Relaxed structures: Hf3S4Se2

In Hf3S4Se2, every Hf atom was replaced by Ti, Ge or Zr. Each began in the structure of Hf3S4Se2, and the atoms and the lattice relaxed within its symmetry.

Hf3S4Se2 (P3m1), relaxed in r2SCAN+D3(BJ):
{"group": "P3m1", "cell": {"a": 3.669, "c": 17.977}, "sites": [["Hf", "1b", "1/3", "2/3", 0.0032], ["Hf", "1b", "1/3", "2/3", 0.3405], ["Hf", "1b", "1/3", "2/3", 0.6644], ["S", "1a", 0, 0, 0.5855], ["S", "1c", "2/3", "1/3", 0.0808], ["S", "1c", "2/3", "1/3", 0.4181], ["S", "1c", "2/3", "1/3", 0.7433], ["Se", "1a", 0, 0, 0.2508], ["Se", "1a", 0, 0, 0.9135]]}

Hf3S4Se2 (P3m1), relaxed in rVV10:
{"group": "P3m1", "cell": {"a": 3.709, "c": 17.916}, "sites": [["Hf", "1b", "1/3", "2/3", 0.0035], ["Hf", "1b", "1/3", "2/3", 0.3412], ["Hf", "1b", "1/3", "2/3", 0.6642], ["S", "1a", 0, 0, 0.5841], ["S", "1c", "2/3", "1/3", 0.0821], ["S", "1c", "2/3", "1/3", 0.4198], ["S", "1c", "2/3", "1/3", 0.7444], ["Se", "1a", 0, 0, 0.2492], ["Se", "1a", 0, 0, 0.9115]]}

Hf3S4Se2 (P3m1), relaxed in HSE06+D3(BJ):
{"group": "P3m1", "cell": {"a": 3.633, "c": 17.349}, "sites": [["Hf", "1b", "1/3", "2/3", 0.0032], ["Hf", "1b", "1/3", "2/3", 0.3404], ["Hf", "1b", "1/3", "2/3", 0.6646], ["S", "1a", 0, 0, 0.5823], ["S", "1c", "2/3", "1/3", 0.0842], ["S", "1c", "2/3", "1/3", 0.4214], ["S", "1c", "2/3", "1/3", 0.7468], ["Se", "1a", 0, 0, 0.2471], ["Se", "1a", 0, 0, 0.9099]]}

Ge3S4Se2 (P3m1), relaxed in rVV10:
{"group": "P3m1", "cell": {"a": 3.549, "c": 17.754}, "sites": [["Ge", "1b", "1/3", "2/3", 0.0022], ["Ge", "1b", "1/3", "2/3", 0.3412], ["Ge", "1b", "1/3", "2/3", 0.6631], ["S", "1a", 0, 0, 0.5845], ["S", "1c", "2/3", "1/3", 0.0815], ["S", "1c", "2/3", "1/3", 0.4201], ["S", "1c", "2/3", "1/3", 0.7421], ["Se", "1a", 0, 0, 0.252], ["Se", "1a", 0, 0, 0.9135]]}

Ge3S4Se2 (P3m1), relaxed in HSE06+D3(BJ):
{"group": "P3m1", "cell": {"a": 3.435, "c": 17.292}, "sites": [["Ge", "1b", "1/3", "2/3", 0.0021], ["Ge", "1b", "1/3", "2/3", 0.3394], ["Ge", "1b", "1/3", "2/3", 0.6638], ["S", "1a", 0, 0, 0.5859], ["S", "1c", "2/3", "1/3", 0.0807], ["S", "1c", "2/3", "1/3", 0.4179], ["S", "1c", "2/3", "1/3", 0.7422], ["Se", "1a", 0, 0, 0.2526], ["Se", "1a", 0, 0, 0.9154]]}

Zr3S4Se2 (P3m1), relaxed in r2SCAN+D3(BJ):
{"group": "P3m1", "cell": {"a": 3.708, "c": 17.87}, "sites": [["S", "1a", 0, 0, 0.5848], ["S", "1c", "2/3", "1/3", 0.0815], ["S", "1c", "2/3", "1/3", 0.4188], ["S", "1c", "2/3", "1/3", 0.7441], ["Se", "1a", 0, 0, 0.2497], ["Se", "1a", 0, 0, 0.9124], ["Zr", "1b", "1/3", "2/3", 0.0034], ["Zr", "1b", "1/3", "2/3", 0.3407], ["Zr", "1b", "1/3", "2/3", 0.6645]]}

Zr3S4Se2 (P3m1), relaxed in rVV10:
{"group": "P3m1", "cell": {"a": 3.741, "c": 17.856}, "sites": [["S", "1a", 0, 0, 0.5836], ["S", "1c", "2/3", "1/3", 0.0827], ["S", "1c", "2/3", "1/3", 0.4203], ["S", "1c", "2/3", "1/3", 0.7451], ["Se", "1a", 0, 0, 0.2483], ["Se", "1a", 0, 0, 0.9106], ["Zr", "1b", "1/3", "2/3", 0.0037], ["Zr", "1b", "1/3", "2/3", 0.3414], ["Zr", "1b", "1/3", "2/3", 0.6644]]}

Zr3S4Se2 (P3m1), relaxed in HSE06+D3(BJ):
{"group": "P3m1", "cell": {"a": 3.655, "c": 17.236}, "sites": [["S", "1a", 0, 0, 0.5818], ["S", "1c", "2/3", "1/3", 0.085], ["S", "1c", "2/3", "1/3", 0.4219], ["S", "1c", "2/3", "1/3", 0.7476], ["Se", "1a", 0, 0, 0.246], ["Se", "1a", 0, 0, 0.909], ["Zr", "1b", "1/3", "2/3", 0.0035], ["Zr", "1b", "1/3", "2/3", 0.3405], ["Zr", "1b", "1/3", "2/3", 0.6647]]}

Ti3S4Se2 (P3m1), held on the lattice of Hf3S4Se2, relaxed in r2SCAN+D3(BJ):
{"group": "P3m1", "cell": {"a": 3.67, "c": 17.973}, "sites": [["S", "1a", 0, 0, 0.5917], ["S", "1c", "2/3", "1/3", 0.0734], ["S", "1c", "2/3", "1/3", 0.4113], ["S", "1c", "2/3", "1/3", 0.7364], ["Se", "1a", 0, 0, 0.2572], ["Se", "1a", 0, 0, 0.9193], ["Ti", "1b", "1/3", "2/3", 0.0043], ["Ti", "1b", "1/3", "2/3", 0.3422], ["Ti", "1b", "1/3", "2/3", 0.6641]]}

Ti3S4Se2 (P3m1), held on the lattice of Hf3S4Se2, relaxed in rVV10:
{"group": "P3m1", "cell": {"a": 3.71, "c": 17.913}, "sites": [["S", "1a", 0, 0, 0.5908], ["S", "1c", "2/3", "1/3", 0.0743], ["S", "1c", "2/3", "1/3", 0.4124], ["S", "1c", "2/3", "1/3", 0.738], ["Se", "1a", 0, 0, 0.2552], ["Se", "1a", 0, 0, 0.917], ["Ti", "1b", "1/3", "2/3", 0.0047], ["Ti", "1b", "1/3", "2/3", 0.3431], ["Ti", "1b", "1/3", "2/3", 0.6645]]}

Ti3S4Se2 (P3m1), held on the lattice of Hf3S4Se2, relaxed in HSE06+D3(BJ):
{"group": "P3m1", "cell": {"a": 3.634, "c": 17.355}, "sites": [["S", "1a", 0, 0, 0.5892], ["S", "1c", "2/3", "1/3", 0.0766], ["S", "1c", "2/3", "1/3", 0.4135], ["S", "1c", "2/3", "1/3", 0.7389], ["Se", "1a", 0, 0, 0.2542], ["Se", "1a", 0, 0, 0.9172], ["Ti", "1b", "1/3", "2/3", 0.0046], ["Ti", "1b", "1/3", "2/3", 0.3416], ["Ti", "1b", "1/3", "2/3", 0.6641]]}
